Computed properties of Sr2AlNbO6 (I4/m)

This crystal was derived from Ba2BiNbO6 (I4/m; itself made from SrTiO3 by substitution) by replacing Ba by Sr, then replacing Bi by Al.

PBEsol: plane-wave DFT (GPAW), gave the structure
MACE-MPA-0: machine-learned potential, relaxed for itself
revTPSS: meta-GGA DFT (VASP), relaxed for itself

Computing times, on virtual CPUs of a shared Intel Xeon server
Method | k-points | One run
PBEsol (GPAW) | 6×6×6 | 3.8 min on 2 CPUs
revTPSS (VASP) | 6×6×6 | not given
MACE-MPA-0 | n/a | under 1 s on 1 CPU
One run is the wall time to compute the 10-atom cell from scratch, at fixed geometry with those k-points, plus any analysis of its bands, orbitals and charges, which differs between methods.

Tetragonal, I4/m (No. 87), with a = 5.492 Å, c = 7.777 Å
O 8h (0.235, 0.257, 0), 4e (0, 0, 0.246)
Nb 2b (0, 0, 1/2)
Sr 4d (0, 1/2, 1/4)
Al 2a (0, 0, 0)

Nb has 6 O at 1.97 Å; Al has 6 O at 1.91 to 1.92 Å.

Property | PBEsol | MACE-MPA-0 | revTPSS
Band gap (eV) | 3.10 | n/a | 2.87
Formation energy (eV/atom) | −3.100 | −3.110 | −2.994
Volume per atom (Å³) | 11.73 | 12.20 | 12.06
Harmonic-mean electron mass (m_e) | 0.872 | n/a | 0.881

In PBEsol the gap is direct; the valence edge is mainly O p; the conduction edge is mainly Nb d.

At 0 K, MACE-MPA-0 finds a vibration that is very soft or unstable.